Computed properties of TaW4MoN6 (P3m1)

The starting structure is that of WN (P6_3mc), with 1/6 of the W replaced by Ta and 1/6 of the W replaced by Mo in one ordered arrangement.

VASP relaxed the cell in r2SCAN, with PBE PAW potentials (N, Mo_sv, Ta_pv, W_sv), a 520 eV cutoff, Gaussian smearing of 0.1 eV. A copy was also relaxed with PBEsol (Quantum ESPRESSO) and the machine-learned potential PET-MAD-S 1.6.

Computing times, on virtual CPUs of a shared Intel Xeon server
Method | k-points | One run
r2SCAN (VASP) | 13×13×2 | not given
r2SCAN (GPAW) | 13×13×2 | 6.2 min on 8 CPUs
PBEsol (Quantum ESPRESSO) | 13×13×2 | not given
r2SCAN-L (VASP) | 13×13×2 | not given
TPSS (VASP) | 13×13×2 | not given
PET-MAD-S 1.6 | n/a | under 1 s on 1 CPU
PBEsol+DMFT (w2dynamics) | 14×14×2 | not given
One run is the wall time to compute the 12-atom cell from scratch, at fixed geometry with those k-points, plus any analysis of its bands, orbitals and charges, which differs between methods. DMFT's k-points and times are for primitive cells, which can have fewer atoms, and one run covers its bands and all the iterations of its loop.

The density of states is a broadened average over interpolated bands, and can be 20% or more from the value at the Fermi level itself.

The crystal is trigonal (P3m1). Its primitive cell in POSCAR format:
TaW4MoN6
1.0
2.953 0 0
-1.4765 2.5573 0
0 0 19.0215
N Mo Ta W
6 1 1 4
Direct
0.3333 0.6667 0.0102
0.6667 0.3333 0.1783
0.3333 0.6667 0.3441
0.6667 0.3333 0.5099
0.3333 0.6667 0.6772
0.6667 0.3333 0.8427
0.3333 0.6667 0.4487
0.6667 0.3333 0.6137
0.3333 0.6667 0.115
0.6667 0.3333 0.2828
0.3333 0.6667 0.7803
0.6667 0.3333 0.9473

Property | Method and value
Formation energy (eV/atom) | r2SCAN gives −0.260, PBEsol gives −0.327, PET-MAD-S 1.6 gives −0.288
Volume per atom (Å³) | r2SCAN gives 11.97, PBEsol gives 11.75, PET-MAD-S 1.6 gives 12.05
Bulk modulus (GPa) | PET-MAD-S 1.6 gives 281
Density of states within 0.4 eV of E_F (states/eV per atom) | r2SCAN gives 0.65, PBEsol gives 0.66

It has no band gap in r2SCAN. Dynamical mean-field theory (PBEsol+DMFT in w2dynamics; U = 3.7 eV and J = 0.53 eV on Mo d; a static U of 6 eV on N p) describes the paramagnet at 600 K. Such results depend on U and J, and some true Mott insulators stay metals. The paramagnet is a Fermi liquid. It has a mass enhancement of 1.0 and no large unscreened d moment.

At 0 K, PET-MAD-S 1.6 finds no imaginary vibration in a supercell of 48 atoms.